Zn3SeTe2 (C222)

Zn3SeTe2 was derived from Zn3SeTe2 (I-4m2; itself made from ZnTe by substitution) by rearranging the Se and Te atoms into a pattern of space group C222.

The geometry is from PBEsol (GPAW, 500 eV cutoff) under symmetry constraints. Single-point runs followed with the hybrid r2SCANh (VASP). Values from the machine-learned potential MACE-MPA-0 follow a separate relaxation.

Computing times, on virtual CPUs of a shared server
Method | k-points | One run
PBEsol (GPAW) | 4×4×4 | 3.4 min on 4 CPUs
r2SCANh (VASP) | 2×2×2 | not given
MACE-MPA-0 | n/a | under 1 s on 1 CPU
One run is the wall time to compute the 12-atom cell from scratch, at fixed geometry with those k-points, plus any analysis of its bands, orbitals and charges, which differs between methods.

Spin-orbit coupling is left out of the properties listed below, though the crystal holds Te.

The crystal is orthorhombic (C222). Its primitive cell in POSCAR format:
Zn3SeTe2
1.0
-4.1868 4.1868 0
4.1803 4.1803 0
2.0934 -2.0934 -8.865
Zn Te Se
6 4 2
Direct
0.6527 0.4931 0.3251
0.1724 0.0069 0.3251
0.8276 0.0069 0.6749
0.3473 0.4931 0.6749
0.5 0.022 0
0 0.478 0
0 0.25 0.5
0.5 0.75 0.5
0.1695 0.75 0.839
0.8305 0.75 0.161
0.6681 0.25 0.8361
0.3319 0.25 0.1639

Property | Method and value
Band gap (eV) | PBEsol gives 1.06, r2SCANh gives 2.25
Formation energy (eV/atom) | PBEsol gives −0.475, MACE-MPA-0 gives −0.555
Volume per atom (Å³) | PBEsol gives 25.86, MACE-MPA-0 gives 27.71
Bulk modulus (GPa) | MACE-MPA-0 gives 48
Harmonic-mean electron mass (m_e) | PBEsol gives 0.087
Harmonic-mean hole mass (m_e) | PBEsol gives 0.19

In PBEsol the gap is direct in this ordered cell; the valence edge is mainly Te p. The force field Stillinger-Weber disagrees on the bulk modulus, giving 68 GPa.

At 0 K, MACE-MPA-0 finds no imaginary vibration in a supercell of 48 atoms. In PBEsol another ordering, of space group C2221, lies 4 meV/atom lower.